Relaxed structures: HfNb2C3

In HfNb2C3, one Nb atom in 8 was replaced by Ta or W. All runs used one cell of 24 atoms, in which the atoms and the lattice relaxed.

HfNb2C3 (P-3m1), relaxed in LDA (VASP):
{"group": "P-3m1", "cell": {"a": 3.178, "c": 7.773}, "sites": [["C", "1b", 0, 0, 0.5], ["C", "2d", "1/3", "2/3", 0.1707], ["Hf", "1a", 0, 0, 0], ["Nb", "2d", "1/3", "2/3", 0.6608]]}

HfNb2C3 (P-3m1), relaxed in HSE06 (our DFT code):
{"group": "P-3m1", "cell": {"a": 3.192, "c": 7.805}, "sites": [["C", "1b", 0, 0, 0.5], ["C", "2d", "1/3", "2/3", 0.8267], ["Hf", "1a", 0, 0, 0], ["Nb", "2d", "1/3", "2/3", 0.3406]]}

HfNb2C3 (P-3m1), relaxed in HISS+SOC (our DFT code):
{"group": "P-3m1", "cell": {"a": 3.183, "c": 7.784}, "sites": [["C", "1b", 0, 0, 0.5], ["C", "2d", "1/3", "2/3", 0.1733], ["Hf", "1a", 0, 0, 0], ["Nb", "2d", "1/3", "2/3", 0.6595]]}

Ta substituting for Nb in HfNb2C3 (P-3m1), 1 in 8, relaxed in r2SCAN (our DFT code):
{"group": "P3m1", "cell": {"a": 6.411, "c": 7.834}, "sites": [["C", "1a", 0, 0, 0.8281], ["C", "1b", "1/3", "2/3", 0.5002], ["C", "1c", "2/3", "1/3", 0.1719], ["C", "3d", 0.0002, 0.5001, 0.8282], ["C", "3d", 0.1657, 0.3314, 0.1728], ["C", "3d", 0.3311, 0.1655, 0.499], ["Hf", "1b", "1/3", "2/3", 0.0007], ["Hf", "3d", 0.3337, 0.1668, 0.9995], ["Nb", "1c", "2/3", "1/3", 0.6598], ["Nb", "3d", 0.1668, 0.3336, 0.6604], ["Nb", "3d", 0.5003, 0.0005, 0.3404], ["Ta", "1a", 0, 0, 0.3385]]}

Ta substituting for Nb in HfNb2C3 (P-3m1), 1 in 8, relaxed in PBEsol (our DFT code):
{"group": "P3m1", "cell": {"a": 6.366, "c": 7.784}, "sites": [["C", "1a", 0, 0, 0.8275], ["C", "1b", "1/3", "2/3", 0.5002], ["C", "1c", "2/3", "1/3", 0.1724], ["C", "3d", 0.0002, 0.5001, 0.8276], ["C", "3d", 0.1659, 0.3318, 0.1732], ["C", "3d", 0.3316, 0.1658, 0.4992], ["Hf", "1b", "1/3", "2/3", 0.0005], ["Hf", "3d", 0.3336, 0.1668, 0.9995], ["Nb", "1c", "2/3", "1/3", 0.6602], ["Nb", "3d", 0.1668, 0.3336, 0.6608], ["Nb", "3d", 0.5002, 0.0004, 0.3399], ["Ta", "1a", 0, 0, 0.3384]]}

Ta substituting for Nb in HfNb2C3 (P-3m1), 1 in 8, relaxed in r2SCAN+SOC (our DFT code):
{"group": "P3m1", "cell": {"a": 6.409, "c": 7.833}, "sites": [["C", "1a", 0, 0, 0.8282], ["C", "1b", "1/3", "2/3", 0.5002], ["C", "1c", "2/3", "1/3", 0.1718], ["C", "3d", 0.0002, 0.5001, 0.8283], ["C", "3d", 0.1657, 0.3313, 0.1727], ["C", "3d", 0.331, 0.1655, 0.4989], ["Hf", "1b", "1/3", "2/3", 0.0007], ["Hf", "3d", 0.3337, 0.1668, 0.9995], ["Nb", "1c", "2/3", "1/3", 0.66], ["Nb", "3d", 0.1668, 0.3336, 0.6605], ["Nb", "3d", 0.5002, 0.0005, 0.3403], ["Ta", "1a", 0, 0, 0.3383]]}

Ta substituting for Nb in HfNb2C3 (P-3m1), 1 in 8, relaxed in HSE06 (our DFT code):
{"group": "P3m1", "cell": {"a": 6.384, "c": 7.804}, "sites": [["C", "1a", 0, 0, 0.8268], ["C", "1b", "1/3", "2/3", 0.5002], ["C", "1c", "2/3", "1/3", 0.1733], ["C", "3d", 0.0002, 0.5001, 0.8269], ["C", "3d", 0.166, 0.332, 0.1738], ["C", "3d", 0.3317, 0.1659, 0.4993], ["Hf", "1b", "1/3", "2/3", 0.0005], ["Hf", "3d", 0.3337, 0.1668, 0.9994], ["Nb", "1c", "2/3", "1/3", 0.6594], ["Nb", "3d", 0.1668, 0.3337, 0.6598], ["Nb", "3d", 0.5002, 0.0005, 0.341], ["Ta", "1a", 0, 0, 0.3392]]}

Ta substituting for Nb in HfNb2C3 (P-3m1), 1 in 8, relaxed in HISS+SOC (our DFT code):
{"group": "P3m1", "cell": {"a": 6.365, "c": 7.782}, "sites": [["C", "1a", 0, 0, 0.8268], ["C", "1b", "1/3", "2/3", 0.5002], ["C", "1c", "2/3", "1/3", 0.1733], ["C", "3d", 0.0002, 0.5001, 0.8269], ["C", "3d", 0.166, 0.3319, 0.1739], ["C", "3d", 0.3316, 0.1658, 0.4992], ["Hf", "1b", "1/3", "2/3", 0.0005], ["Hf", "3d", 0.3337, 0.1668, 0.9994], ["Nb", "1c", "2/3", "1/3", 0.6595], ["Nb", "3d", 0.1668, 0.3337, 0.6599], ["Nb", "3d", 0.5002, 0.0005, 0.3409], ["Ta", "1a", 0, 0, 0.339]]}

W substituting for Nb in HfNb2C3 (P-3m1), 1 in 8, relaxed in r2SCAN (our DFT code):
{"group": "P3m1", "cell": {"a": 6.402, "c": 7.805}, "sites": [["C", "1a", 0, 0, 0.8282], ["C", "1b", "1/3", "2/3", 0.4996], ["C", "1c", "2/3", "1/3", 0.1719], ["C", "3d", 0.165, 0.33, 0.174], ["C", "3d", 0.3308, 0.1654, 0.4978], ["C", "3d", 0.5, 0, 0.8282], ["Hf", "1b", "1/3", "2/3", 0.0009], ["Hf", "3d", 0.333, 0.1665, 0.0006], ["Nb", "1c", "2/3", "1/3", 0.6577], ["Nb", "3d", 0.0008, 0.5004, 0.3397], ["Nb", "3d", 0.1663, 0.3327, 0.6588], ["W", "1a", 0, 0, 0.3446]]}

W substituting for Nb in HfNb2C3 (P-3m1), 1 in 8, relaxed in PBEsol (our DFT code):
{"group": "P3m1", "cell": {"a": 6.353, "c": 7.761}, "sites": [["C", "1a", 0, 0, 0.8276], ["C", "1b", "1/3", "2/3", 0.4997], ["C", "1c", "2/3", "1/3", 0.1728], ["C", "3d", 0.0001, 0.5, 0.8274], ["C", "3d", 0.1647, 0.3293, 0.1746], ["C", "3d", 0.3303, 0.1652, 0.4979], ["Hf", "1b", "1/3", "2/3", 0.0018], ["Hf", "3d", 0.3332, 0.1666, 0.0003], ["Nb", "1c", "2/3", "1/3", 0.6588], ["Nb", "3d", 0.0004, 0.5002, 0.3391], ["Nb", "3d", 0.1665, 0.3331, 0.6601], ["W", "1a", 0, 0, 0.341]]}

W substituting for Nb in HfNb2C3 (P-3m1), 1 in 8, relaxed in LDA (VASP):
{"group": "P3m1", "cell": {"a": 6.342, "c": 7.743}, "sites": [["C", "1a", 0, 0, 0.8294], ["C", "1b", "1/3", "2/3", 0.4997], ["C", "1c", "2/3", "1/3", 0.171], ["C", "3d", 0.0002, 0.5001, 0.8293], ["C", "3d", 0.1643, 0.3286, 0.1732], ["C", "3d", 0.3296, 0.1648, 0.4975], ["Hf", "1b", "1/3", "2/3", 0.0019], ["Hf", "3d", 0.3332, 0.1666, 0.0003], ["Nb", "1c", "2/3", "1/3", 0.659], ["Nb", "3d", 0.0005, 0.5002, 0.3387], ["Nb", "3d", 0.1665, 0.3331, 0.6605], ["W", "1a", 0, 0, 0.3407]]}

W substituting for Nb in HfNb2C3 (P-3m1), 1 in 8, relaxed in r2SCAN+SOC (our DFT code):
{"group": "P3m1", "cell": {"a": 6.4, "c": 7.803}, "sites": [["C", "1a", 0, 0, 0.8284], ["C", "1b", "1/3", "2/3", 0.4996], ["C", "1c", "2/3", "1/3", 0.1717], ["C", "3d", 0.1649, 0.3299, 0.1738], ["C", "3d", 0.3307, 0.1653, 0.4978], ["C", "3d", 0.5, 0, 0.8283], ["Hf", "1b", "1/3", "2/3", 0.001], ["Hf", "3d", 0.333, 0.1665, 0.0006], ["Nb", "1c", "2/3", "1/3", 0.6579], ["Nb", "3d", 0.0008, 0.5004, 0.3396], ["Nb", "3d", 0.1664, 0.3328, 0.6589], ["W", "1a", 0, 0, 0.3442]]}

W substituting for Nb in HfNb2C3 (P-3m1), 1 in 8, relaxed in HISS+SOC (our DFT code):
{"group": "P3m1", "cell": {"a": 6.357, "c": 7.746}, "sites": [["C", "1a", 0, 0, 0.827], ["C", "1b", "1/3", "2/3", 0.4995], ["C", "1c", "2/3", "1/3", 0.1729], ["C", "3d", 0.1653, 0.3307, 0.175], ["C", "3d", 0.332, 0.166, 0.4981], ["C", "3d", 0.5001, 0.0003, 0.8269], ["Hf", "1b", "1/3", "2/3", 0.0003], ["Hf", "3d", 0.3329, 0.1664, 0.0009], ["Nb", "1c", "2/3", "1/3", 0.6573], ["Nb", "3d", 0.0009, 0.5005, 0.3402], ["Nb", "3d", 0.1661, 0.3321, 0.6575], ["W", "1a", 0, 0, 0.3467]]}
